Monoclinic Bi2Mn2O7 from first principles

The starting structure is that of Mg2As2O7 (C2/m), with Mg replaced by Mn, and As replaced by Bi.

VASP relaxed the atoms and the lattice in PBE+U, with PBE PAW potentials (O, Mn_pv, Bi), a 520 eV cutoff, Gaussian smearing of 0.05 eV, U = 3.9 eV on Mn d and 4×4×4 k-points along the computed cell's own vectors. r2SCAN was run once at that geometry, with no U, from the same starting spins. The spins are collinear and spin–orbit coupling is left out, so no moment has an orbital part. An atom's moment is the part within a sphere round it, so the atoms' moments needn't add up to the cell's. In a test, such moments on V to Ni lay typically 0.2 to 0.4 μB from measured ordered moments. In a test, a search of spin orders like the one below ended with antiparallel spins for three in four known antiferromagnets, and with parallel ones for seven in eight ferromagnets.

Computing times, on virtual CPUs of a shared Intel Xeon server
Method | k-points | Work | Runs | Total CPU time
PBE+U (VASP) | 4×4×4 | 1 cell of 11 atoms, relaxed | 8 | 1.9 h
r2SCAN (VASP) | 4×4×4 | 1 cell of 11 atoms, fixed geometry | 1 | 17 min
A total includes any relaxation, mostly from another method's geometry, and further runs for band edges, spin states, other properties or references, whose cells and meshes can differ.

A machine-learned potential finds that the relaxed structure, once disturbed, distorts and gains about 110 meV per atom or more. In a metal, r2SCAN tends to overstate moments. The PBE+U formation energy is against the pure elements, each relaxed by the same method but with no U on Mn. It includes the fitted corrections of Wang et al. (2021) that the Materials Project uses: −0.687 eV for each O and −1.668 eV for each Mn. In a test on known compounds, such values lay typically 0.05 eV per atom from measured enthalpies, and over 0.18 in one case of ten. It doesn't show whether the crystal is stable against other compounds.

Net spin moment of the 11-atom cell: PBE+U gives 8.83 μB, r2SCAN gives 8.32 μB
Formation energy: PBE+U gives −1.479 eV/atom
Volume: PBE+U gives 16.38 Å³ per atom

In PBE+U the state given has parallel spins, and no gap or one of under 0.1 eV. Its spins started with sizes of 5 μB on Mn. The crystal was first relaxed from a start with parallel spins, and two other patterns of signs were then tried at that geometry. The first state is the one given. The nearest other had antiparallel spins that cancel, and lay 6 meV per atom of Mn above it. So small a difference leaves the true order open. The relaxation kept the symmetry of the atoms and their starting spins. Any distortions of under 0.02 Å were then averaged out. r2SCAN reached another spin state than PBE+U did.

The crystal is monoclinic, C2/m (No. 12), with a = 6.864 Å, b = 9.495 Å, c = 5.601 Å, β = 99.2°. These and the sites are of the conventional cell, and the computed one has 11 atoms.

Element | Site | Position | Spin moment in PBE+U (μB) | Spin moment in r2SCAN (μB)
O | 8j | 0.2552, 0.3123, 0.3200 | −0.08 | −0.10
O | 2a | 0, 0, 0 | 0.01 | 0.03
O | 4i | 0.4366, 0, 0.2443 | −0.02 | −0.01
Mn | 4h | 0, 0.3082, 1/2 | 4.42 | 4.21
Bi | 4i | 0.7361, 0, 0.1209 | 0.01 | 0.00